Relaxed structures: Na3TeF

Hydrostatic pressure was applied to Na3TeF. The atoms and the lattice relaxed at each pressure.

Na3TeF (Pm-3m), relaxed in LDA (Quantum ESPRESSO):
{"group": "Pm-3m", "cell": {"a": 4.574}, "sites": [["F", "1b", 0.5, 0.5, 0.5], ["Na", "3c", 0, 0.5, 0.5], ["Te", "1a", 0, 0, 0]]}

Na3TeF (Pm-3m), at 2 GPa, relaxed in r2SCAN (our DFT code):
{"group": "Pm-3m", "cell": {"a": 4.585}, "sites": [["F", "1b", 0.5, 0.5, 0.5], ["Na", "3c", 0, 0.5, 0.5], ["Te", "1a", 0, 0, 0]]}

Na3TeF (Pm-3m), at 2 GPa, relaxed in PBEsol (VASP):
{"group": "Pm-3m", "cell": {"a": 4.583}, "sites": [["F", "1b", 0.5, 0.5, 0.5], ["Na", "3c", 0, 0.5, 0.5], ["Te", "1a", 0, 0, 0]]}

Na3TeF (Pm-3m), at 4 GPa, relaxed in r2SCAN (our DFT code):
{"group": "Pm-3m", "cell": {"a": 4.518}, "sites": [["F", "1b", 0.5, 0.5, 0.5], ["Na", "3c", 0, 0.5, 0.5], ["Te", "1a", 0, 0, 0]]}

Na3TeF (Pm-3m), at 4 GPa, relaxed in PBEsol (VASP):
{"group": "Pm-3m", "cell": {"a": 4.514}, "sites": [["F", "1b", 0.5, 0.5, 0.5], ["Na", "3c", 0, 0.5, 0.5], ["Te", "1a", 0, 0, 0]]}

Na3TeF (Pm-3m), at 6 GPa, relaxed in r2SCAN (our DFT code):
{"group": "Pm-3m", "cell": {"a": 4.463}, "sites": [["F", "1b", 0.5, 0.5, 0.5], ["Na", "3c", 0, 0.5, 0.5], ["Te", "1a", 0, 0, 0]]}

Na3TeF (Pm-3m), at 6 GPa, relaxed in PBEsol (VASP):
{"group": "Pm-3m", "cell": {"a": 4.457}, "sites": [["F", "1b", 0.5, 0.5, 0.5], ["Na", "3c", 0, 0.5, 0.5], ["Te", "1a", 0, 0, 0]]}

Na3TeF (Pm-3m), at 6 GPa, relaxed in LDA (Quantum ESPRESSO):
{"group": "Pm-3m", "cell": {"a": 4.391}, "sites": [["F", "1b", 0.5, 0.5, 0.5], ["Na", "3c", 0, 0.5, 0.5], ["Te", "1a", 0, 0, 0]]}

Na3TeF (Pm-3m), at 6 GPa, relaxed in r2SCAN+D4 (our DFT code):
{"group": "Pm-3m", "cell": {"a": 4.453}, "sites": [["F", "1b", 0.5, 0.5, 0.5], ["Na", "3c", 0, 0.5, 0.5], ["Te", "1a", 0, 0, 0]]}
